Computed properties of Mg2Zn4S3Te3 (Cm)

Mg2Zn4S3Te3 was derived from Mg2STe (P3m1; itself made from MgTe by substitution) by replacing 66.7% of the Mg by Zn in an ordered pattern.

We optimised the atoms and lattice with plane-wave r2SCAN in our DFT code, keeping the symmetry. We then ran the hybrid HSE06 (VASP) and r2SCAN+rVV10+SOC (our DFT code) on the result. For comparison we relaxed it with PBEsol (our DFT code).

Computing times, on virtual CPUs of a shared Intel Xeon (Granite Rapids) server
Method | k-points | One run
r2SCAN (our DFT code) | 4×4×4 | 2.2 min on 2 CPUs
PBEsol (our DFT code) | 4×4×4 | 2.4 min on 1 CPU
r2SCAN+rVV10+SOC (our DFT code) | 4×4×4 | 4.4 min on 4 CPUs
HSE06 (VASP) | 2×3×3 | not given
One run is the wall time to compute the 12-atom cell from scratch, at fixed geometry with those k-points, plus any analysis of its bands, orbitals and charges, which differs between methods.

The formation energy's elemental references include the S8 molecule.

Band gap (eV): r2SCAN gives 1.24, HSE06 gives 1.63, PBEsol gives 0.68, r2SCAN+rVV10+SOC gives 0.93
Formation energy (eV/atom): r2SCAN gives −0.888, PBEsol gives −0.706
Volume per atom (Å³): r2SCAN gives 25.21, PBEsol gives 24.74
Bulk modulus (GPa): PBEsol gives 53
Harmonic-mean electron mass (m_e): r2SCAN gives 0.218, PBEsol gives 0.175
Harmonic-mean hole mass (m_e): r2SCAN gives 0.37, PBEsol gives 0.32
Shear modulus (GPa): PBEsol gives 21

In r2SCAN the gap is direct in this ordered cell; the valence edge is mainly Te p; the conduction edge is mainly Zn s and S s.

At 0 K, r2SCAN finds no imaginary vibration at the zone centre. Its r2SCAN energy of mixing from Mg2STe and Zn2STe in the P3m1 structure is +8 meV/atom.

Monoclinic, Cm (No. 8), with a = 7.177 Å, b = 12.434 Å, c = 6.781 Å, β = 90.2°
Zn 4b (0.002, 0.3313, 0.973), 4b (0.331, 0.3310, 0.525)
Mg 2a (0.997, 0, 0.963), 2a (0.339, 0, 0.532)
S 4b (0.326, 0.3263, 0.869), 2a (0.346, 0, 0.889)
Te 4b (0.005, 0.3281, 0.363), 2a (0.990, 0, 0.378)